Crystal record: TlLi3Se2 (Cmme)

TlLi3Se2 was derived from InCu3O2 (Cmme; itself made from Cu2O by substitution) by replacing Cu by Li, then replacing O by Se, then replacing In by Tl.

PBEsol: plane-wave DFT (VASP), gave the structure
HSE03: hybrid DFT (VASP), at the PBEsol geometry
PET-OMat-S: machine-learned potential, relaxed for itself

Computing times, on virtual CPUs of a shared server
Method | k-points | One run
PBEsol (VASP) | 5×5×3 | 3.8 min on 1 CPU
rSCAN (VASP) | 5×5×3 | 5.2 min on 2 CPUs
HSE03 (VASP) | 3×3×2 | 3.3 min on 4 CPUs
PET-OMat-S | n/a | under 1 s on 1 CPU
One run is the wall time to compute the 12-atom cell from scratch, at fixed geometry with those k-points, plus any analysis of its bands, orbitals and charges, which differs between methods.

A machine-learned potential finds that this structure, once disturbed, distorts and gains at least 200 meV per atom. Spin-orbit coupling is left out of the properties listed below, though the crystal holds Tl.

The crystal is orthorhombic (Cmme). Its primitive cell in JSON:
{"lattice_angstrom": [[4.69, -3.7638, 0.0], [4.69, 3.7638, 0.0], [0.0, 0.0, 10.5084]], "species": ["Se", "Se", "Se", "Se", "Li", "Li", "Li", "Li", "Li", "Li", "Tl", "Tl"], "fractional": [[0.25, 0.75, 0.1734], [0.75, 0.25, 0.8266], [0.25, 0.75, 0.5556], [0.75, 0.25, 0.4444], [0.449, 0.551, 0.3505], [0.051, 0.949, 0.3505], [0.551, 0.449, 0.6495], [0.5, 0.0, 0.5], [0.0, 0.5, 0.5], [0.949, 0.051, 0.6495], [0.5, 0.0, 0.0], [0.0, 0.5, 0.0]]}

At 0 K, PET-OMat-S finds it unstable, with imaginary vibration at the zone centre (down to 88i cm⁻¹).

Property | Method and value
Band gap (eV) | PBEsol gives 0.11, HSE03 gives 0.50
Formation energy (eV/atom) | PBEsol gives −0.666, PET-OMat-S gives −0.752
Volume per atom (Å³) | PBEsol gives 30.92, PET-OMat-S gives 32.32

The PBEsol gap is so narrow that the bands may be crossed or inverted.